Relaxed structures: In2GaAl3Sb6

In In2GaAl3Sb6, every Sb atom was replaced by P or As. Each began in the structure of In2GaAl3Sb6, and the atoms and the lattice relaxed within its symmetry.

In2GaAl3Sb6 (P-4m2), relaxed in r2SCAN (our DFT code):
{"group": "P-4m2", "cell": {"a": 4.45, "c": 18.88}, "sites": [["Al", "1a", 0, 0, 0], ["Al", "2e", 0, 0, 0.3403], ["Ga", "1c", 0.5, 0.5, 0.5], ["In", "2f", 0.5, 0.5, 0.1702], ["Sb", "2g", 0, 0.5, 0.0794], ["Sb", "2g", 0, 0.5, 0.4204], ["Sb", "2g", 0, 0.5, 0.739]]}

In2GaAl3Sb6 (P-4m2), relaxed in PBEsol (our DFT code):
{"group": "P-4m2", "cell": {"a": 4.435, "c": 18.771}, "sites": [["Al", "1a", 0, 0, 0], ["Al", "2e", 0, 0, 0.3403], ["Ga", "1c", 0.5, 0.5, 0.5], ["In", "2f", 0.5, 0.5, 0.1702], ["Sb", "2g", 0, 0.5, 0.0795], ["Sb", "2g", 0, 0.5, 0.4204], ["Sb", "2g", 0, 0.5, 0.7392]]}

In2GaAl3Sb6 (P-4m2), relaxed in r2SCAN+SOC (our DFT code):
{"group": "P-4m2", "cell": {"a": 4.449, "c": 18.879}, "sites": [["Al", "1a", 0, 0, 0], ["Al", "2e", 0, 0, 0.3403], ["Ga", "1c", 0.5, 0.5, 0.5], ["In", "2f", 0.5, 0.5, 0.1702], ["Sb", "2g", 0, 0.5, 0.0794], ["Sb", "2g", 0, 0.5, 0.4204], ["Sb", "2g", 0, 0.5, 0.739]]}

In2GaAl3Sb6 (P-4m2), relaxed in LDA (CP2K):
{"group": "P-4m2", "cell": {"a": 4.395, "c": 18.61}, "sites": [["Al", "1a", 0, 0, 0], ["Al", "2e", 0, 0, 0.3402], ["Ga", "1c", 0.5, 0.5, 0.5], ["In", "2f", 0.5, 0.5, 0.1702], ["Sb", "2g", 0, 0.5, 0.0794], ["Sb", "2g", 0, 0.5, 0.4203], ["Sb", "2g", 0, 0.5, 0.7391]]}

In2GaAl3P6 (P-4m2), relaxed in r2SCAN (our DFT code):
{"group": "P-4m2", "cell": {"a": 3.964, "c": 16.874}, "sites": [["Al", "1a", 0, 0, 0], ["Al", "2e", 0, 0, 0.3418], ["Ga", "1c", 0.5, 0.5, 0.5], ["In", "2f", 0.5, 0.5, 0.171], ["P", "2g", 0, 0.5, 0.0779], ["P", "2g", 0, 0.5, 0.4207], ["P", "2g", 0, 0.5, 0.736]]}

In2GaAl3P6 (P-4m2), relaxed in r2SCAN+SOC (our DFT code):
{"group": "P-4m2", "cell": {"a": 3.964, "c": 16.871}, "sites": [["Al", "1a", 0, 0, 0], ["Al", "2e", 0, 0, 0.3418], ["Ga", "1c", 0.5, 0.5, 0.5], ["In", "2f", 0.5, 0.5, 0.171], ["P", "2g", 0, 0.5, 0.078], ["P", "2g", 0, 0.5, 0.4207], ["P", "2g", 0, 0.5, 0.736]]}

In2GaAl3P6 (P-4m2), relaxed in LDA (CP2K):
{"group": "P-4m2", "cell": {"a": 3.928, "c": 16.686}, "sites": [["Al", "1a", 0, 0, 0], ["Al", "2e", 0, 0, 0.3417], ["Ga", "1c", 0.5, 0.5, 0.5], ["In", "2f", 0.5, 0.5, 0.1709], ["P", "2g", 0, 0.5, 0.0779], ["P", "2g", 0, 0.5, 0.4206], ["P", "2g", 0, 0.5, 0.7361]]}

In2GaAl3As6 (P-4m2), relaxed in r2SCAN (our DFT code):
{"group": "P-4m2", "cell": {"a": 4.109, "c": 17.477}, "sites": [["Al", "1a", 0, 0, 0], ["Al", "2e", 0, 0, 0.3413], ["As", "2g", 0, 0.5, 0.0781], ["As", "2g", 0, 0.5, 0.4203], ["As", "2g", 0, 0.5, 0.7367], ["Ga", "1c", 0.5, 0.5, 0.5], ["In", "2f", 0.5, 0.5, 0.1707]]}

In2GaAl3As6 (P-4m2), relaxed in PBEsol (our DFT code):
{"group": "P-4m2", "cell": {"a": 4.104, "c": 17.422}, "sites": [["Al", "1a", 0, 0, 0], ["Al", "2e", 0, 0, 0.3411], ["As", "2g", 0, 0.5, 0.0783], ["As", "2g", 0, 0.5, 0.4203], ["As", "2g", 0, 0.5, 0.7371], ["Ga", "1c", 0.5, 0.5, 0.5], ["In", "2f", 0.5, 0.5, 0.1706]]}

In2GaAl3As6 (P-4m2), relaxed in LDA (CP2K):
{"group": "P-4m2", "cell": {"a": 4.075, "c": 17.295}, "sites": [["Al", "1a", 0, 0, 0], ["Al", "2e", 0, 0, 0.3411], ["As", "2g", 0, 0.5, 0.0781], ["As", "2g", 0, 0.5, 0.4201], ["As", "2g", 0, 0.5, 0.7369], ["Ga", "1c", 0.5, 0.5, 0.5], ["In", "2f", 0.5, 0.5, 0.1706]]}

In2GaAl3As6 (P-4m2), held on the lattice of In2GaAl3Sb6, relaxed in r2SCAN (our DFT code):
{"group": "P-4m2", "cell": {"a": 4.45, "c": 18.879}, "sites": [["Al", "1a", 0, 0, 0], ["Al", "2e", 0, 0, 0.3402], ["As", "2g", 0, 0.5, 0.0785], ["As", "2g", 0, 0.5, 0.4192], ["As", "2g", 0, 0.5, 0.7382], ["Ga", "1c", 0.5, 0.5, 0.5], ["In", "2f", 0.5, 0.5, 0.1702]]}

In2GaAl3As6 (P-4m2), held on the lattice of In2GaAl3Sb6, relaxed in PBEsol (our DFT code):
{"group": "P-4m2", "cell": {"a": 4.435, "c": 18.771}, "sites": [["Al", "1a", 0, 0, 0], ["Al", "2e", 0, 0, 0.3401], ["As", "2g", 0, 0.5, 0.0787], ["As", "2g", 0, 0.5, 0.4193], ["As", "2g", 0, 0.5, 0.7385], ["Ga", "1c", 0.5, 0.5, 0.5], ["In", "2f", 0.5, 0.5, 0.1701]]}

In2GaAl3As6 (P-4m2), held on the lattice of In2GaAl3Sb6, relaxed in LDA (CP2K):
{"group": "P-4m2", "cell": {"a": 4.395, "c": 18.612}, "sites": [["Al", "1a", 0, 0, 0], ["Al", "2e", 0, 0, 0.3401], ["As", "2g", 0, 0.5, 0.0788], ["As", "2g", 0, 0.5, 0.4194], ["As", "2g", 0, 0.5, 0.7385], ["Ga", "1c", 0.5, 0.5, 0.5], ["In", "2f", 0.5, 0.5, 0.1701]]}
